Relaxed structures: C5H10CdN4O4S2

Hydrostatic pressure was applied to C5H10CdN4O4S2. The atoms and the lattice relaxed at each pressure.

C5H10CdN4O4S2 (P212121), relaxed in rVV10 (our DFT code):
{"group": "P2_12_12_1", "cell": {"a": 8.179, "b": 9.506, "c": 14.713}, "sites": [["C", "4a", 0.0624, 0.4471, 0.8643], ["C", "4a", 0.0728, 0.8352, 0.6375], ["C", "4a", 0.0758, 0.855, 0.2972], ["C", "4a", 0.1246, 0.8693, 0.9371], ["C", "4a", 0.1297, 0.4645, 0.9602], ["Cd", "4a", 0.2213, 0.5328, 0.6332], ["H", "4a", 0.0137, 0.5486, 0.8417], ["H", "4a", 0.0149, 0.4892, 0.4775], ["H", "4a", 0.0724, 0.2193, 0.1352], ["H", "4a", 0.1265, 0.145, 0.4568], ["H", "4a", 0.1328, 0.7146, 0.4014], ["H", "4a", 0.1612, 0.4127, 0.8193], ["H", "4a", 0.1714, 0.1483, 0.8111], ["H", "4a", 0.1934, 0.9907, 0.0487], ["H", "4a", 0.2043, 0.237, 0.3624], ["H", "4a", 0.2463, 0.9729, 0.2313], ["N", "4a", 0.0433, 0.7618, 0.3621], ["N", "4a", 0.1, 0.9532, 0.0087], ["N", "4a", 0.2258, 0.1804, 0.4202], ["N", "4a", 0.2286, 0.8937, 0.2776], ["O", "4a", 0.0242, 0.7071, 0.6378], ["O", "4a", 0.053, 0.5356, 0.0186], ["O", "4a", 0.2206, 0.8749, 0.6372], ["O", "4a", 0.2344, 0.5977, 0.4794], ["S", "4a", 0.0357, 0.3178, 0.6341], ["S", "4a", 0.0843, 0.4306, 0.2656]]}

C5H10CdN4O4S2 (P212121), relaxed in HSE06+D3(BJ) (our DFT code):
{"group": "P2_12_12_1", "cell": {"a": 8.094, "b": 9.508, "c": 14.685}, "sites": [["C", "4a", 0.0629, 0.449, 0.865], ["C", "4a", 0.0728, 0.8386, 0.6374], ["C", "4a", 0.0737, 0.8507, 0.2996], ["C", "4a", 0.1238, 0.8712, 0.9365], ["C", "4a", 0.1279, 0.4656, 0.9609], ["Cd", "4a", 0.217, 0.5393, 0.6317], ["H", "4a", 0.0141, 0.4873, 0.4773], ["H", "4a", 0.0146, 0.55, 0.8425], ["H", "4a", 0.0733, 0.2148, 0.1347], ["H", "4a", 0.1274, 0.144, 0.4543], ["H", "4a", 0.1321, 0.7105, 0.4017], ["H", "4a", 0.1627, 0.4146, 0.8209], ["H", "4a", 0.1736, 0.1518, 0.8125], ["H", "4a", 0.1946, 0.9881, 0.0479], ["H", "4a", 0.2082, 0.2336, 0.3608], ["H", "4a", 0.2426, 0.969, 0.2347], ["N", "4a", 0.0423, 0.7567, 0.3628], ["N", "4a", 0.1006, 0.9525, 0.0082], ["N", "4a", 0.2258, 0.8904, 0.2804], ["N", "4a", 0.2276, 0.1778, 0.4184], ["O", "4a", 0.0249, 0.7123, 0.6376], ["O", "4a", 0.0505, 0.5353, 0.0179], ["O", "4a", 0.2195, 0.8782, 0.6377], ["O", "4a", 0.2372, 0.596, 0.4805], ["S", "4a", 0.0383, 0.3233, 0.6334], ["S", "4a", 0.087, 0.4259, 0.2614]]}

C5H10CdN4O4S2 (P212121), relaxed in PBEsol+D3(BJ) (SIESTA):
{"group": "P2_12_12_1", "cell": {"a": 8.009, "b": 9.268, "c": 14.438}, "sites": [["C", "4a", 0.0677, 0.4462, 0.8617], ["C", "4a", 0.0721, 0.8332, 0.6398], ["C", "4a", 0.0771, 0.8547, 0.2971], ["C", "4a", 0.1262, 0.8682, 0.9359], ["C", "4a", 0.1334, 0.4646, 0.9602], ["Cd", "4a", 0.2255, 0.5244, 0.6369], ["H", "4a", 0.02, 0.5544, 0.8374], ["H", "4a", 0.0222, 0.4955, 0.4806], ["H", "4a", 0.0827, 0.2179, 0.1354], ["H", "4a", 0.1167, 0.1426, 0.4573], ["H", "4a", 0.1305, 0.7106, 0.4072], ["H", "4a", 0.1605, 0.1488, 0.8134], ["H", "4a", 0.1723, 0.4061, 0.8166], ["H", "4a", 0.1943, 0.9989, 0.0501], ["H", "4a", 0.1968, 0.245, 0.3604], ["H", "4a", 0.2486, 0.024, 0.728], ["N", "4a", 0.0393, 0.7614, 0.3648], ["N", "4a", 0.0988, 0.9581, 0.0076], ["N", "4a", 0.2198, 0.1832, 0.4198], ["N", "4a", 0.2346, 0.893, 0.2767], ["O", "4a", 0.0244, 0.7009, 0.6398], ["O", "4a", 0.0549, 0.5402, 0.0189], ["O", "4a", 0.2237, 0.8756, 0.639], ["O", "4a", 0.2291, 0.6009, 0.482], ["S", "4a", 0.0372, 0.311, 0.636], ["S", "4a", 0.0847, 0.4312, 0.2693]]}

C5H10CdN4O4S2 (P212121), at 2 GPa, relaxed in r2SCAN+D3(BJ) (our DFT code):
{"group": "P2_12_12_1", "cell": {"a": 8.045, "b": 9.159, "c": 14.11}, "sites": [["C", "4a", 0.0651, 0.4366, 0.8578], ["C", "4a", 0.0723, 0.8233, 0.6384], ["C", "4a", 0.0786, 0.8674, 0.2997], ["C", "4a", 0.1276, 0.8581, 0.9368], ["C", "4a", 0.1297, 0.4658, 0.9563], ["Cd", "4a", 0.2246, 0.5185, 0.6325], ["H", "4a", 0.0101, 0.4829, 0.4743], ["H", "4a", 0.0189, 0.5383, 0.828], ["H", "4a", 0.0729, 0.2312, 0.1298], ["H", "4a", 0.1226, 0.1569, 0.4568], ["H", "4a", 0.1336, 0.7225, 0.4069], ["H", "4a", 0.1656, 0.3928, 0.8152], ["H", "4a", 0.1669, 0.1378, 0.8149], ["H", "4a", 0.2004, 0.9846, 0.0501], ["H", "4a", 0.2012, 0.2507, 0.3587], ["H", "4a", 0.2487, 0.0158, 0.7302], ["N", "4a", 0.0435, 0.7748, 0.3683], ["N", "4a", 0.1046, 0.9444, 0.011], ["N", "4a", 0.2221, 0.1927, 0.4185], ["N", "4a", 0.2331, 0.9032, 0.2785], ["O", "4a", 0.0246, 0.6919, 0.6348], ["O", "4a", 0.0511, 0.5432, 0.0132], ["O", "4a", 0.2205, 0.8645, 0.6375], ["O", "4a", 0.2335, 0.5949, 0.4792], ["S", "4a", 0.0344, 0.3046, 0.6353], ["S", "4a", 0.0795, 0.4468, 0.266]]}

C5H10CdN4O4S2 (P212121), at 2 GPa, relaxed in rVV10 (our DFT code):
{"group": "P2_12_12_1", "cell": {"a": 8.115, "b": 9.211, "c": 14.188}, "sites": [["C", "4a", 0.064, 0.4365, 0.8589], ["C", "4a", 0.0733, 0.8233, 0.6383], ["C", "4a", 0.0789, 0.8653, 0.2976], ["C", "4a", 0.1269, 0.8591, 0.9373], ["C", "4a", 0.1301, 0.4645, 0.9571], ["Cd", "4a", 0.2267, 0.5139, 0.635], ["H", "4a", 0.0138, 0.4843, 0.4751], ["H", "4a", 0.018, 0.539, 0.83], ["H", "4a", 0.0741, 0.2298, 0.1316], ["H", "4a", 0.1229, 0.1526, 0.4577], ["H", "4a", 0.1322, 0.7212, 0.4063], ["H", "4a", 0.1639, 0.394, 0.8153], ["H", "4a", 0.1663, 0.1381, 0.814], ["H", "4a", 0.1964, 0.9893, 0.0503], ["H", "4a", 0.1995, 0.2497, 0.3601], ["H", "4a", 0.2484, 0.0165, 0.7285], ["N", "4a", 0.043, 0.7729, 0.3663], ["N", "4a", 0.1018, 0.9468, 0.0109], ["N", "4a", 0.222, 0.1901, 0.4195], ["N", "4a", 0.2334, 0.9022, 0.277], ["O", "4a", 0.0261, 0.6911, 0.6366], ["O", "4a", 0.0516, 0.5415, 0.0152], ["O", "4a", 0.2218, 0.8656, 0.6367], ["O", "4a", 0.2319, 0.5952, 0.4793], ["S", "4a", 0.034, 0.301, 0.6349], ["S", "4a", 0.0788, 0.4439, 0.2695]]}

C5H10CdN4O4S2 (P212121), at 2 GPa, relaxed in r2SCAN+D4 (our DFT code):
{"group": "P2_12_12_1", "cell": {"a": 8.043, "b": 9.175, "c": 14.128}, "sites": [["C", "4a", 0.0647, 0.4367, 0.8581], ["C", "4a", 0.0726, 0.8234, 0.6382], ["C", "4a", 0.0783, 0.8673, 0.2995], ["C", "4a", 0.1278, 0.8582, 0.9369], ["C", "4a", 0.1302, 0.4652, 0.9563], ["Cd", "4a", 0.2252, 0.5187, 0.6317], ["H", "4a", 0.0098, 0.4827, 0.4742], ["H", "4a", 0.0183, 0.5383, 0.8287], ["H", "4a", 0.0732, 0.231, 0.1303], ["H", "4a", 0.1223, 0.1566, 0.4567], ["H", "4a", 0.1334, 0.7224, 0.4064], ["H", "4a", 0.1651, 0.3934, 0.8152], ["H", "4a", 0.1671, 0.1379, 0.8148], ["H", "4a", 0.2006, 0.9842, 0.0503], ["H", "4a", 0.201, 0.2504, 0.3588], ["H", "4a", 0.2489, 0.0158, 0.7304], ["N", "4a", 0.0433, 0.7746, 0.3679], ["N", "4a", 0.1049, 0.9443, 0.0111], ["N", "4a", 0.2219, 0.1924, 0.4186], ["N", "4a", 0.2329, 0.9033, 0.2785], ["O", "4a", 0.0249, 0.6922, 0.6349], ["O", "4a", 0.0524, 0.5426, 0.0136], ["O", "4a", 0.2209, 0.8647, 0.6373], ["O", "4a", 0.2331, 0.5957, 0.4788], ["S", "4a", 0.0343, 0.3051, 0.6352], ["S", "4a", 0.08, 0.4467, 0.2659]]}

C5H10CdN4O4S2 (P212121), at 2 GPa, relaxed in HSE06+D3(BJ) (our DFT code):
{"group": "P2_12_12_1", "cell": {"a": 8.016, "b": 9.195, "c": 14.146}, "sites": [["C", "4a", 0.065, 0.439, 0.8593], ["C", "4a", 0.0726, 0.8267, 0.639], ["C", "4a", 0.0777, 0.8631, 0.2992], ["C", "4a", 0.1279, 0.8601, 0.937], ["C", "4a", 0.1295, 0.4653, 0.9576], ["Cd", "4a", 0.2216, 0.5207, 0.6339], ["H", "4a", 0.0113, 0.4834, 0.4751], ["H", "4a", 0.0189, 0.5414, 0.8312], ["H", "4a", 0.0741, 0.2262, 0.1323], ["H", "4a", 0.1218, 0.1535, 0.4562], ["H", "4a", 0.1325, 0.7188, 0.406], ["H", "4a", 0.166, 0.3972, 0.8162], ["H", "4a", 0.1675, 0.1398, 0.8143], ["H", "4a", 0.1995, 0.987, 0.0496], ["H", "4a", 0.2011, 0.2491, 0.3595], ["H", "4a", 0.2488, 0.9825, 0.231], ["N", "4a", 0.043, 0.769, 0.366], ["N", "4a", 0.1043, 0.9466, 0.0101], ["N", "4a", 0.222, 0.1896, 0.4185], ["N", "4a", 0.2315, 0.9017, 0.279], ["O", "4a", 0.0255, 0.6962, 0.6371], ["O", "4a", 0.051, 0.5416, 0.0144], ["O", "4a", 0.2204, 0.8682, 0.6382], ["O", "4a", 0.234, 0.5952, 0.4802], ["S", "4a", 0.0351, 0.306, 0.6343], ["S", "4a", 0.0817, 0.4409, 0.2661]]}

C5H10CdN4O4S2 (P212121), at 2 GPa, relaxed in PBEsol+D3(BJ) (SIESTA):
{"group": "P2_12_12_1", "cell": {"a": 7.953, "b": 8.981, "c": 14.0}, "sites": [["C", "4a", 0.0707, 0.4337, 0.8571], ["C", "4a", 0.0726, 0.8206, 0.6409], ["C", "4a", 0.0803, 0.8655, 0.2967], ["C", "4a", 0.1294, 0.8594, 0.936], ["C", "4a", 0.1349, 0.4622, 0.9576], ["Cd", "4a", 0.2325, 0.504, 0.6383], ["H", "4a", 0.0212, 0.495, 0.4813], ["H", "4a", 0.0272, 0.5435, 0.8267], ["H", "4a", 0.0843, 0.2295, 0.1325], ["H", "4a", 0.1132, 0.1504, 0.4607], ["H", "4a", 0.1299, 0.7189, 0.4116], ["H", "4a", 0.1551, 0.1376, 0.8151], ["H", "4a", 0.1762, 0.3848, 0.8141], ["H", "4a", 0.1899, 0.2593, 0.3609], ["H", "4a", 0.1962, 0.9997, 0.0511], ["H", "4a", 0.2438, 0.0137, 0.724], ["N", "4a", 0.0389, 0.7739, 0.3684], ["N", "4a", 0.1002, 0.9542, 0.0086], ["N", "4a", 0.2152, 0.1933, 0.421], ["N", "4a", 0.2393, 0.9014, 0.2751], ["O", "4a", 0.0277, 0.6837, 0.6397], ["O", "4a", 0.0559, 0.5457, 0.0151], ["O", "4a", 0.2242, 0.8668, 0.6382], ["O", "4a", 0.2272, 0.6026, 0.4831], ["S", "4a", 0.0325, 0.2955, 0.6377], ["S", "4a", 0.0793, 0.4451, 0.2735]]}

C5H10CdN4O4S2 (P212121), at 4 GPa, relaxed in r2SCAN+D3(BJ) (our DFT code):
{"group": "P2_12_12_1", "cell": {"a": 7.982, "b": 8.96, "c": 13.79}, "sites": [["C", "4a", 0.0665, 0.4293, 0.8548], ["C", "4a", 0.0728, 0.8157, 0.6382], ["C", "4a", 0.081, 0.874, 0.3004], ["C", "4a", 0.131, 0.4658, 0.9542], ["C", "4a", 0.1315, 0.8506, 0.9364], ["Cd", "4a", 0.228, 0.5051, 0.6331], ["H", "4a", 0.0073, 0.4792, 0.4734], ["H", "4a", 0.022, 0.5314, 0.8209], ["H", "4a", 0.0746, 0.2378, 0.1274], ["H", "4a", 0.1174, 0.1628, 0.4566], ["H", "4a", 0.1329, 0.7252, 0.41], ["H", "4a", 0.1625, 0.1312, 0.8174], ["H", "4a", 0.1679, 0.3804, 0.8133], ["H", "4a", 0.1952, 0.2601, 0.3564], ["H", "4a", 0.2048, 0.9813, 0.0512], ["H", "4a", 0.2447, 0.0091, 0.7289], ["N", "4a", 0.0433, 0.7814, 0.3712], ["N", "4a", 0.108, 0.9385, 0.0123], ["N", "4a", 0.217, 0.2007, 0.4176], ["N", "4a", 0.237, 0.9083, 0.2785], ["O", "4a", 0.0259, 0.6814, 0.6329], ["O", "4a", 0.0493, 0.5443, 0.0117], ["O", "4a", 0.2217, 0.8589, 0.6363], ["O", "4a", 0.2286, 0.5901, 0.4782], ["S", "4a", 0.0305, 0.2943, 0.6373], ["S", "4a", 0.0756, 0.4565, 0.2678]]}

C5H10CdN4O4S2 (P212121), at 4 GPa, relaxed in rVV10 (our DFT code):
{"group": "P2_12_12_1", "cell": {"a": 8.055, "b": 9.011, "c": 13.868}, "sites": [["C", "4a", 0.0654, 0.4278, 0.8559], ["C", "4a", 0.074, 0.8144, 0.6381], ["C", "4a", 0.0814, 0.8726, 0.2981], ["C", "4a", 0.1301, 0.8524, 0.9366], ["C", "4a", 0.1309, 0.4636, 0.9552], ["Cd", "4a", 0.2311, 0.4995, 0.6355], ["H", "4a", 0.0112, 0.4825, 0.475], ["H", "4a", 0.0213, 0.5306, 0.8226], ["H", "4a", 0.0752, 0.2372, 0.1291], ["H", "4a", 0.1186, 0.1578, 0.4575], ["H", "4a", 0.1321, 0.7253, 0.4094], ["H", "4a", 0.162, 0.1303, 0.816], ["H", "4a", 0.1661, 0.3799, 0.8136], ["H", "4a", 0.1944, 0.2592, 0.3579], ["H", "4a", 0.2006, 0.9887, 0.0502], ["H", "4a", 0.2447, 0.0091, 0.7266], ["N", "4a", 0.0432, 0.7803, 0.3691], ["N", "4a", 0.1049, 0.9427, 0.0113], ["N", "4a", 0.2177, 0.1974, 0.4183], ["N", "4a", 0.2372, 0.908, 0.2766], ["O", "4a", 0.0281, 0.6792, 0.6353], ["O", "4a", 0.0496, 0.5425, 0.0134], ["O", "4a", 0.2229, 0.859, 0.6349], ["O", "4a", 0.228, 0.5918, 0.4787], ["S", "4a", 0.031, 0.2903, 0.6365], ["S", "4a", 0.075, 0.4538, 0.2716]]}

C5H10CdN4O4S2 (P212121), at 4 GPa, relaxed in r2SCAN+D4 (our DFT code):
{"group": "P2_12_12_1", "cell": {"a": 7.982, "b": 8.971, "c": 13.807}, "sites": [["C", "4a", 0.0663, 0.4296, 0.8551], ["C", "4a", 0.0729, 0.8158, 0.6381], ["C", "4a", 0.0807, 0.8739, 0.3002], ["C", "4a", 0.1314, 0.4654, 0.9544], ["C", "4a", 0.1315, 0.851, 0.9365], ["Cd", "4a", 0.2286, 0.5055, 0.6325], ["H", "4a", 0.0075, 0.4795, 0.4735], ["H", "4a", 0.0216, 0.5316, 0.8215], ["H", "4a", 0.0747, 0.2376, 0.1278], ["H", "4a", 0.1174, 0.1623, 0.4568], ["H", "4a", 0.1328, 0.7255, 0.4096], ["H", "4a", 0.1628, 0.1314, 0.8171], ["H", "4a", 0.1675, 0.3811, 0.8134], ["H", "4a", 0.1952, 0.2596, 0.3567], ["H", "4a", 0.2045, 0.9816, 0.0513], ["H", "4a", 0.2449, 0.0092, 0.7288], ["N", "4a", 0.0431, 0.7814, 0.3708], ["N", "4a", 0.1078, 0.9388, 0.0123], ["N", "4a", 0.2169, 0.2001, 0.4177], ["N", "4a", 0.2367, 0.9083, 0.2783], ["O", "4a", 0.0261, 0.6817, 0.6331], ["O", "4a", 0.0507, 0.5444, 0.012], ["O", "4a", 0.2218, 0.8591, 0.6361], ["O", "4a", 0.2286, 0.5914, 0.4781], ["S", "4a", 0.0305, 0.2949, 0.6372], ["S", "4a", 0.0761, 0.4562, 0.2679]]}

C5H10CdN4O4S2 (P212121), at 4 GPa, relaxed in HSE06+D3(BJ) (our DFT code):
{"group": "P2_12_12_1", "cell": {"a": 7.967, "b": 8.994, "c": 13.793}, "sites": [["C", "4a", 0.0661, 0.4334, 0.8559], ["C", "4a", 0.0733, 0.8205, 0.6396], ["C", "4a", 0.0796, 0.8673, 0.2999], ["C", "4a", 0.1286, 0.8538, 0.9368], ["C", "4a", 0.1295, 0.466, 0.9559], ["Cd", "4a", 0.2256, 0.5092, 0.6354], ["H", "4a", 0.0118, 0.4795, 0.4732], ["H", "4a", 0.022, 0.5364, 0.8238], ["H", "4a", 0.0767, 0.2307, 0.1299], ["H", "4a", 0.1199, 0.1571, 0.4558], ["H", "4a", 0.1306, 0.7197, 0.4095], ["H", "4a", 0.164, 0.136, 0.8173], ["H", "4a", 0.168, 0.3863, 0.814], ["H", "4a", 0.1984, 0.2558, 0.3566], ["H", "4a", 0.2005, 0.9849, 0.0512], ["H", "4a", 0.247, 0.0135, 0.7298], ["N", "4a", 0.0416, 0.7736, 0.3691], ["N", "4a", 0.1045, 0.9419, 0.0118], ["N", "4a", 0.22, 0.1954, 0.4172], ["N", "4a", 0.235, 0.9042, 0.2793], ["O", "4a", 0.0272, 0.6871, 0.6355], ["O", "4a", 0.0481, 0.5432, 0.0134], ["O", "4a", 0.2215, 0.8641, 0.6384], ["O", "4a", 0.2312, 0.5909, 0.4797], ["S", "4a", 0.0346, 0.2956, 0.6355], ["S", "4a", 0.0773, 0.448, 0.2687]]}

C5H10CdN4O4S2 (P212121), at 4 GPa, relaxed in PBEsol+D3(BJ) (SIESTA):
{"group": "P2_12_12_1", "cell": {"a": 7.904, "b": 8.784, "c": 13.723}, "sites": [["C", "4a", 0.0723, 0.4246, 0.8541], ["C", "4a", 0.0734, 0.8117, 0.6412], ["C", "4a", 0.0823, 0.8727, 0.2972], ["C", "4a", 0.1323, 0.853, 0.9359], ["C", "4a", 0.1356, 0.4604, 0.9555], ["Cd", "4a", 0.2381, 0.4891, 0.638], ["H", "4a", 0.0199, 0.4927, 0.481], ["H", "4a", 0.0312, 0.535, 0.8196], ["H", "4a", 0.0856, 0.2369, 0.1303], ["H", "4a", 0.1101, 0.1557, 0.4622], ["H", "4a", 0.1293, 0.723, 0.4144], ["H", "4a", 0.151, 0.1295, 0.817], ["H", "4a", 0.1784, 0.37, 0.8126], ["H", "4a", 0.1844, 0.2679, 0.3598], ["H", "4a", 0.1987, 0.9983, 0.0521], ["H", "4a", 0.2409, 0.0067, 0.7222], ["N", "4a", 0.0387, 0.7816, 0.371], ["N", "4a", 0.102, 0.9495, 0.0098], ["N", "4a", 0.2112, 0.2006, 0.4211], ["N", "4a", 0.2426, 0.9069, 0.2747], ["O", "4a", 0.0305, 0.6715, 0.6391], ["O", "4a", 0.0539, 0.5464, 0.0127], ["O", "4a", 0.224, 0.6006, 0.4827], ["O", "4a", 0.225, 0.8607, 0.637], ["S", "4a", 0.0283, 0.286, 0.6398], ["S", "4a", 0.0758, 0.455, 0.2752]]}

C5H10CdN4O4S2 (P212121), at 6 GPa, relaxed in r2SCAN+D3(BJ) (our DFT code):
{"group": "P2_12_12_1", "cell": {"a": 7.918, "b": 8.81, "c": 13.563}, "sites": [["C", "4a", 0.0675, 0.422, 0.8526], ["C", "4a", 0.0738, 0.8084, 0.6377], ["C", "4a", 0.0834, 0.8797, 0.3008], ["C", "4a", 0.1319, 0.4648, 0.9524], ["C", "4a", 0.1355, 0.8447, 0.936], ["Cd", "4a", 0.2318, 0.4928, 0.6327], ["H", "4a", 0.0042, 0.4771, 0.4732], ["H", "4a", 0.0242, 0.524, 0.8155], ["H", "4a", 0.0751, 0.2433, 0.1257], ["H", "4a", 0.1121, 0.1679, 0.4567], ["H", "4a", 0.1336, 0.7277, 0.4119], ["H", "4a", 0.158, 0.1246, 0.8187], ["H", "4a", 0.1696, 0.3692, 0.8122], ["H", "4a", 0.1896, 0.2683, 0.355], ["H", "4a", 0.2095, 0.9792, 0.0516], ["H", "4a", 0.2416, 0.0027, 0.7275], ["N", "4a", 0.0444, 0.7867, 0.3729], ["N", "4a", 0.1116, 0.934, 0.0131], ["N", "4a", 0.2119, 0.2077, 0.4171], ["N", "4a", 0.2406, 0.9134, 0.2781], ["O", "4a", 0.0279, 0.6718, 0.6316], ["O", "4a", 0.0467, 0.543, 0.0104], ["O", "4a", 0.2233, 0.8538, 0.6344], ["O", "4a", 0.2239, 0.5853, 0.4767], ["S", "4a", 0.0266, 0.2863, 0.639], ["S", "4a", 0.0726, 0.4648, 0.2689]]}

C5H10CdN4O4S2 (P212121), at 6 GPa, relaxed in rVV10 (our DFT code):
{"group": "P2_12_12_1", "cell": {"a": 7.99, "b": 8.85, "c": 13.65}, "sites": [["C", "4a", 0.0663, 0.4194, 0.8536], ["C", "4a", 0.0755, 0.8065, 0.6375], ["C", "4a", 0.0841, 0.8786, 0.2991], ["C", "4a", 0.1313, 0.4627, 0.953], ["C", "4a", 0.1338, 0.8458, 0.9358], ["Cd", "4a", 0.2361, 0.4859, 0.6345], ["H", "4a", 0.0082, 0.4789, 0.4746], ["H", "4a", 0.0242, 0.522, 0.8164], ["H", "4a", 0.0754, 0.2427, 0.127], ["H", "4a", 0.1138, 0.1637, 0.4568], ["H", "4a", 0.1329, 0.7274, 0.4116], ["H", "4a", 0.1571, 0.1227, 0.818], ["H", "4a", 0.1679, 0.3669, 0.8127], ["H", "4a", 0.1892, 0.2676, 0.3556], ["H", "4a", 0.2054, 0.9853, 0.0503], ["H", "4a", 0.2415, 0.0024, 0.7258], ["N", "4a", 0.0445, 0.7855, 0.3712], ["N", "4a", 0.1085, 0.937, 0.012], ["N", "4a", 0.2129, 0.2049, 0.4171], ["N", "4a", 0.2412, 0.9135, 0.2769], ["O", "4a", 0.0313, 0.6686, 0.6338], ["O", "4a", 0.0451, 0.5403, 0.0116], ["O", "4a", 0.223, 0.5848, 0.4768], ["O", "4a", 0.2247, 0.8538, 0.6327], ["S", "4a", 0.0271, 0.2819, 0.6387], ["S", "4a", 0.0715, 0.4625, 0.2721]]}

C5H10CdN4O4S2 (P212121), at 6 GPa, relaxed in r2SCAN+D4 (our DFT code):
{"group": "P2_12_12_1", "cell": {"a": 7.919, "b": 8.816, "c": 13.58}, "sites": [["C", "4a", 0.0674, 0.4224, 0.8528], ["C", "4a", 0.0737, 0.8088, 0.6376], ["C", "4a", 0.0831, 0.8796, 0.3007], ["C", "4a", 0.1322, 0.4647, 0.9525], ["C", "4a", 0.1355, 0.845, 0.936], ["Cd", "4a", 0.2322, 0.4934, 0.6321], ["H", "4a", 0.0041, 0.4773, 0.4733], ["H", "4a", 0.024, 0.5245, 0.8159], ["H", "4a", 0.0752, 0.2432, 0.1259], ["H", "4a", 0.1121, 0.1676, 0.4566], ["H", "4a", 0.1334, 0.7278, 0.4116], ["H", "4a", 0.1583, 0.1248, 0.8185], ["H", "4a", 0.1694, 0.3699, 0.8122], ["H", "4a", 0.1896, 0.2679, 0.3551], ["H", "4a", 0.2094, 0.9793, 0.0515], ["H", "4a", 0.2418, 0.003, 0.7274], ["N", "4a", 0.0442, 0.7867, 0.3727], ["N", "4a", 0.1116, 0.9342, 0.013], ["N", "4a", 0.2118, 0.2072, 0.4171], ["N", "4a", 0.2404, 0.9132, 0.2779], ["O", "4a", 0.0278, 0.6722, 0.6317], ["O", "4a", 0.0477, 0.5432, 0.0105], ["O", "4a", 0.2232, 0.854, 0.6342], ["O", "4a", 0.2238, 0.586, 0.4766], ["S", "4a", 0.0265, 0.287, 0.6391], ["S", "4a", 0.073, 0.4646, 0.2689]]}

C5H10CdN4O4S2 (P212121), at 6 GPa, relaxed in HSE06+D3(BJ) (our DFT code):
{"group": "P2_12_12_1", "cell": {"a": 7.89, "b": 8.822, "c": 13.578}, "sites": [["C", "4a", 0.0676, 0.4232, 0.8537], ["C", "4a", 0.0746, 0.8106, 0.6386], ["C", "4a", 0.0828, 0.8763, 0.3001], ["C", "4a", 0.1316, 0.4637, 0.9536], ["C", "4a", 0.1347, 0.8463, 0.936], ["Cd", "4a", 0.231, 0.4934, 0.6341], ["H", "4a", 0.007, 0.4778, 0.4746], ["H", "4a", 0.0252, 0.5261, 0.8176], ["H", "4a", 0.0767, 0.2392, 0.1284], ["H", "4a", 0.1127, 0.1646, 0.4566], ["H", "4a", 0.1319, 0.7248, 0.4112], ["H", "4a", 0.1582, 0.1259, 0.8181], ["H", "4a", 0.17, 0.3711, 0.8131], ["H", "4a", 0.1898, 0.2673, 0.356], ["H", "4a", 0.2069, 0.9821, 0.0508], ["H", "4a", 0.2433, 0.0039, 0.7279], ["N", "4a", 0.0433, 0.782, 0.3706], ["N", "4a", 0.1098, 0.9365, 0.0117], ["N", "4a", 0.2126, 0.2047, 0.4171], ["N", "4a", 0.2395, 0.9125, 0.2785], ["O", "4a", 0.0301, 0.6744, 0.6347], ["O", "4a", 0.0472, 0.5422, 0.0113], ["O", "4a", 0.2232, 0.857, 0.6349], ["O", "4a", 0.2252, 0.5873, 0.478], ["S", "4a", 0.0279, 0.2861, 0.6383], ["S", "4a", 0.074, 0.4598, 0.2698]]}

C5H10CdN4O4S2 (P212121), at 6 GPa, relaxed in PBEsol+D3(BJ) (SIESTA):
{"group": "P2_12_12_1", "cell": {"a": 7.848, "b": 8.621, "c": 13.531}, "sites": [["C", "4a", 0.0734, 0.4152, 0.8517], ["C", "4a", 0.075, 0.8029, 0.6412], ["C", "4a", 0.0848, 0.8793, 0.2981], ["C", "4a", 0.1356, 0.8462, 0.9356], ["C", "4a", 0.1356, 0.4582, 0.9534], ["Cd", "4a", 0.2444, 0.4737, 0.6364], ["H", "4a", 0.0177, 0.4896, 0.4809], ["H", "4a", 0.0344, 0.5258, 0.8137], ["H", "4a", 0.0861, 0.2431, 0.1286], ["H", "4a", 0.1069, 0.1621, 0.4635], ["H", "4a", 0.1297, 0.7253, 0.4163], ["H", "4a", 0.146, 0.1205, 0.8185], ["H", "4a", 0.1791, 0.2768, 0.3589], ["H", "4a", 0.1801, 0.3561, 0.8118], ["H", "4a", 0.2024, 0.9954, 0.0525], ["H", "4a", 0.2385, 0.9995, 0.721], ["N", "4a", 0.0398, 0.7875, 0.3729], ["N", "4a", 0.1046, 0.9439, 0.0108], ["N", "4a", 0.2071, 0.2093, 0.4215], ["N", "4a", 0.2461, 0.9131, 0.2748], ["O", "4a", 0.0347, 0.6597, 0.639], ["O", "4a", 0.0487, 0.5437, 0.0104], ["O", "4a", 0.2197, 0.5954, 0.4815], ["O", "4a", 0.2264, 0.8552, 0.6347], ["S", "4a", 0.0237, 0.2781, 0.6424], ["S", "4a", 0.0728, 0.4643, 0.2756]]}
